Relaxed structures: NbPdSi

Films of NbPdSi with (10-10) faces were cut to different thicknesses. Each has the bulk's composition, and bare surfaces. Indices refer to the conventional cell of the ordered crystal (P-62m). The in-plane lattice was held at the bulk's, and all atoms relaxed.

NbPdSi (P-62m), relaxed in PBEsol:
{"group": "P-62m", "cell": {"a": 6.392, "c": 3.78}, "sites": [["Nb", "3f", 0, 0.4134, 0], ["Pd", "3g", 0, 0.7449, 0.5], ["Si", "1a", 0, 0, 0], ["Si", "2d", "1/3", "2/3", 0.5]]}

NbPdSi (P-62m), relaxed in r2SCAN+rVV10:
{"group": "P-62m", "cell": {"a": 6.408, "c": 3.795}, "sites": [["Nb", "3f", 0, 0.4127, 0], ["Pd", "3g", 0, 0.7445, 0.5], ["Si", "1a", 0, 0, 0], ["Si", "2d", "1/3", "2/3", 0.5]]}

The (10-10) surface of NbPdSi (P-62m), 3.7 Å film, relaxed in r2SCAN:
6
Lattice="6.4227 0 0 0 3.8061 0 0 0 15.7107" pbc="T T F"
Pd 5.603 1.903 6.487
Si 3.153 1.903 6.903
Nb 1.385 0 7.582
Nb 4.597 0 8.129
Si 6.364 1.903 8.807
Pd 2.392 1.903 9.224

The (10-10) surface of NbPdSi (P-62m), 3.7 Å film, relaxed in PBEsol:
6
Lattice="6.3925 0 0 0 3.7804 0 0 0 15.7107" pbc="T T F"
Pd 5.602 1.89 6.521
Si 3.135 1.89 6.872
Nb 1.357 0 7.576
Nb 4.553 0 8.135
Si 6.332 1.89 8.838
Pd 2.405 1.89 9.189

The (10-10) surface of NbPdSi (P-62m), 3.7 Å film, relaxed in r2SCAN+rVV10:
6
Lattice="6.4084 0 0 0 3.7953 0 0 0 15.7107" pbc="T T F"
Pd 5.6 1.898 6.496
Si 3.144 1.898 6.887
Nb 1.374 0 7.579
Nb 4.579 0 8.132
Si 6.349 1.898 8.823
Pd 2.396 1.898 9.214

The (10-10) surface of NbPdSi (P-62m), 9.2 Å film, relaxed in r2SCAN:
15
Lattice="6.4227 0 0 0 3.8061 0 0 0 21.2458" pbc="T T F"
Pd 5.599 1.903 6.601
Si 3.143 1.903 6.915
Nb 1.384 0 7.394
Nb 4.478 0 8.247
Si 0.036 1.903 8.779
Pd 2.394 1.903 9.24
Nb 0.571 0 10.623
Si 3.242 0 10.623
Pd 4.883 1.903 10.623
Pd 2.394 1.903 12.006
Si 0.036 1.903 12.467
Nb 4.478 0 12.999
Nb 1.384 0 13.852
Si 3.143 1.903 14.331
Pd 5.599 1.903 14.645

The (10-10) surface of NbPdSi (P-62m), 9.2 Å film, relaxed in PBEsol:
15
Lattice="6.3925 0 0 0 3.7804 0 0 0 21.2458" pbc="T T F"
Pd 5.58 1.89 6.613
Si 3.132 1.89 6.923
Nb 1.361 0 7.411
Nb 4.467 0 8.261
Si 0.032 1.89 8.791
Pd 2.385 1.89 9.243
Nb 0.568 0 10.623
Si 3.226 0 10.623
Pd 4.854 1.89 10.623
Pd 2.385 1.89 12.003
Si 0.032 1.89 12.455
Nb 4.467 0 12.984
Nb 1.361 0 13.835
Si 3.132 1.89 14.323
Pd 5.58 1.89 14.632

The (10-10) surface of NbPdSi (P-62m), 9.2 Å film, relaxed in r2SCAN+rVV10:
15
Lattice="6.4084 0 0 0 3.7953 0 0 0 21.2458" pbc="T T F"
Pd 5.591 1.898 6.604
Si 3.137 1.898 6.914
Nb 1.376 0 7.397
Nb 4.471 0 8.254
Si 0.034 1.898 8.783
Pd 2.389 1.898 9.241
Nb 0.569 0 10.623
Si 3.233 0 10.623
Pd 4.869 1.898 10.623
Pd 2.389 1.898 12.005
Si 0.034 1.898 12.463
Nb 4.471 0 12.992
Nb 1.376 0 13.849
Si 3.137 1.898 14.332
Pd 5.591 1.898 14.642

The (10-10) surface of NbPdSi (P-62m), 14.8 Å film, relaxed in r2SCAN:
24
Lattice="6.4227 0 0 0 3.8061 0 0 0 26.7809" pbc="T T F"
Pd 5.593 1.903 6.592
Si 3.132 1.903 6.9
Nb 1.386 0 7.383
Nb 4.463 0 8.215
Si 0.045 1.903 8.767
Pd 2.398 1.903 9.24
Nb 0.563 0 10.603
Si 3.23 0 10.599
Pd 4.87 1.903 10.572
Pd 2.389 1.903 12.041
Si 0.002 1.903 12.465
Nb 4.549 0 12.885
Nb 1.337 0 13.896
Si 3.213 1.903 14.316
Pd 5.6 1.903 14.74
Si 0.019 0 16.182
Nb 3.774 0 16.178
Pd 1.659 1.903 16.209
Pd 5.61 1.903 17.54
Si 3.256 1.903 18.014
Nb 1.252 0 18.566
Nb 4.597 0 19.398
Si 6.344 1.903 19.881
Pd 2.382 1.903 20.189

The (10-10) surface of NbPdSi (P-62m), 14.8 Å film, relaxed in PBEsol:
24
Lattice="6.3925 0 0 0 3.7804 0 0 0 26.7809" pbc="T T F"
Pd 5.573 1.89 6.618
Si 3.12 1.89 6.92
Nb 1.361 0 7.414
Nb 4.453 0 8.244
Si 0.039 1.89 8.792
Pd 2.388 1.89 9.254
Nb 0.559 0 10.62
Si 3.213 0 10.612
Pd 4.842 1.89 10.589
Pd 2.384 1.89 12.044
Si 0.004 1.89 12.468
Nb 4.531 0 12.894
Nb 1.335 0 13.887
Si 3.201 1.89 14.313
Pd 5.58 1.89 14.737
Si 0.017 0 16.169
Nb 3.755 0 16.161
Pd 1.645 1.89 16.192
Pd 5.584 1.89 17.527
Si 3.235 1.89 17.989
Nb 1.257 0 18.537
Nb 4.557 0 19.367
Si 6.316 1.89 19.861
Pd 2.377 1.89 20.163

The (10-10) surface of NbPdSi (P-62m), 14.8 Å film, relaxed in r2SCAN+rVV10:
24
Lattice="6.4084 0 0 0 3.7953 0 0 0 26.7809" pbc="T T F"
Pd 5.586 1.898 6.603
Si 3.127 1.898 6.904
Nb 1.379 0 7.392
Nb 4.456 0 8.228
Si 0.043 1.898 8.778
Pd 2.394 1.898 9.246
Nb 0.56 0 10.61
Si 3.222 0 10.605
Pd 4.856 1.898 10.579
Pd 2.385 1.898 12.042
Si 0.002 1.898 12.467
Nb 4.539 0 12.888
Nb 1.335 0 13.893
Si 3.206 1.898 14.314
Pd 5.589 1.898 14.739
Si 0.018 0 16.176
Nb 3.765 0 16.171
Pd 1.652 1.898 16.202
Pd 5.598 1.898 17.534
Si 3.247 1.898 18.003
Nb 1.252 0 18.552
Nb 4.583 0 19.389
Si 6.331 1.898 19.877
Pd 2.382 1.898 20.178
